Relaxed structures: Bi2WO6

A uniaxial stress strained Bi2WO6 along [010]. Positive strain is tensile. The atoms and the rest of the lattice relaxed, so that the only stress is the imposed one.

Bi2WO6 (C2/m), -1.5% uniaxial strain along [010], relaxed in r2SCAN (VASP):
{"group": "C2/m", "cell": {"a": 16.333, "b": 3.761, "c": 8.299, "beta": 102.07}, "sites": [["Bi", "4i", 0.1662, 0, 0.0677], ["Bi", "4i", 0.1809, 0, 0.6044], ["O", "4i", 0.0072, 0, 0.682], ["O", "4i", 0.0714, 0.5, 0.1687], ["O", "4i", 0.0781, 0.5, 0.5108], ["O", "4i", 0.1077, 0.5, 0.8406], ["O", "4i", 0.2308, 0, 0.365], ["O", "4i", 0.2477, 0.5, 0.1181], ["W", "4i", 0.0034, 0.5, 0.703]]}

Bi2WO6 (C2/m), -1.5% uniaxial strain along [010], relaxed in PBEsol (VASP):
{"group": "C2/m", "cell": {"a": 16.281, "b": 3.751, "c": 8.258, "beta": 101.86}, "sites": [["Bi", "4i", 0.1659, 0, 0.0696], ["Bi", "4i", 0.1806, 0, 0.6057], ["O", "4i", 0.0074, 0, 0.682], ["O", "4i", 0.0727, 0.5, 0.17], ["O", "4i", 0.078, 0.5, 0.5123], ["O", "4i", 0.1078, 0.5, 0.843], ["O", "4i", 0.231, 0, 0.3644], ["O", "4i", 0.2481, 0.5, 0.1189], ["W", "4i", 0.0039, 0.5, 0.7028]]}

Bi2WO6 (C2/m), -3% uniaxial strain along [010], relaxed in r2SCAN (VASP):
{"group": "C2/m", "cell": {"a": 16.437, "b": 3.704, "c": 8.353, "beta": 102.19}, "sites": [["Bi", "4i", 0.1655, 0, 0.0636], ["Bi", "4i", 0.1818, 0, 0.6044], ["O", "4i", 0.0094, 0, 0.6777], ["O", "4i", 0.0699, 0.5, 0.1681], ["O", "4i", 0.0782, 0.5, 0.5086], ["O", "4i", 0.1074, 0.5, 0.8406], ["O", "4i", 0.2295, 0, 0.3654], ["O", "4i", 0.2477, 0.5, 0.1175], ["W", "4i", 0.0031, 0.5, 0.7025]]}

Bi2WO6 (C2/m), -3% uniaxial strain along [010], relaxed in PBEsol (VASP):
{"group": "C2/m", "cell": {"a": 16.383, "b": 3.694, "c": 8.308, "beta": 101.96}, "sites": [["Bi", "4i", 0.1654, 0, 0.0668], ["Bi", "4i", 0.1813, 0, 0.6056], ["O", "4i", 0.0095, 0, 0.6771], ["O", "4i", 0.0715, 0.5, 0.1698], ["O", "4i", 0.0782, 0.5, 0.5106], ["O", "4i", 0.1072, 0.5, 0.8431], ["O", "4i", 0.2296, 0, 0.3645], ["O", "4i", 0.2483, 0.5, 0.1185], ["W", "4i", 0.0036, 0.5, 0.7023]]}

Bi2WO6 (C2/m), -4.5% uniaxial strain along [010], relaxed in r2SCAN (VASP):
{"group": "C2/m", "cell": {"a": 16.562, "b": 3.647, "c": 8.43, "beta": 102.51}, "sites": [["Bi", "4i", 0.1639, 0, 0.0536], ["Bi", "4i", 0.1839, 0, 0.6054], ["O", "4i", 0.0145, 0, 0.6742], ["O", "4i", 0.0672, 0.5, 0.1654], ["O", "4i", 0.0784, 0.5, 0.5027], ["O", "4i", 0.1078, 0.5, 0.8409], ["O", "4i", 0.2285, 0, 0.367], ["O", "4i", 0.2473, 0.5, 0.1165], ["W", "4i", 0.0021, 0.5, 0.7022]]}

Bi2WO6 (C2/m), -4.5% uniaxial strain along [010], relaxed in PBEsol (VASP):
{"group": "C2/m", "cell": {"a": 16.492, "b": 3.637, "c": 8.37, "beta": 102.19}, "sites": [["Bi", "4i", 0.1644, 0, 0.0602], ["Bi", "4i", 0.1827, 0, 0.606], ["O", "4i", 0.0143, 0, 0.6721], ["O", "4i", 0.0691, 0.5, 0.1675], ["O", "4i", 0.0786, 0.5, 0.5058], ["O", "4i", 0.1072, 0.5, 0.8433], ["O", "4i", 0.2283, 0, 0.365], ["O", "4i", 0.2482, 0.5, 0.1178], ["W", "4i", 0.003, 0.5, 0.702]]}

Bi2WO6 (C2/m), -4.5% uniaxial strain along [010], other dimensions held, relaxed in r2SCAN (VASP):
{"group": "C2/m", "cell": {"a": 16.231, "b": 3.647, "c": 8.254, "beta": 102.05}, "sites": [["Bi", "4i", 0.1636, 0, 0.0609], ["Bi", "4i", 0.1824, 0, 0.608], ["O", "4i", 0.0127, 0, 0.6747], ["O", "4i", 0.0665, 0.5, 0.1574], ["O", "4i", 0.0793, 0.5, 0.5031], ["O", "4i", 0.1111, 0.5, 0.8366], ["O", "4i", 0.2271, 0, 0.3632], ["O", "4i", 0.2464, 0.5, 0.1167], ["W", "4i", 0.0033, 0.5, 0.7043]]}

Bi2WO6 (C2/m), -4.5% uniaxial strain along [010], other dimensions held, relaxed in PBEsol (VASP):
{"group": "C2/m", "cell": {"a": 16.179, "b": 3.637, "c": 8.214, "beta": 101.82}, "sites": [["Bi", "4i", 0.1632, 0, 0.0623], ["Bi", "4i", 0.1821, 0, 0.6091], ["O", "4i", 0.0138, 0, 0.6736], ["O", "4i", 0.067, 0.5, 0.1572], ["O", "4i", 0.0794, 0.5, 0.5037], ["O", "4i", 0.1116, 0.5, 0.8377], ["O", "4i", 0.2271, 0, 0.3624], ["O", "4i", 0.2466, 0.5, 0.1171], ["W", "4i", 0.0038, 0.5, 0.704]]}
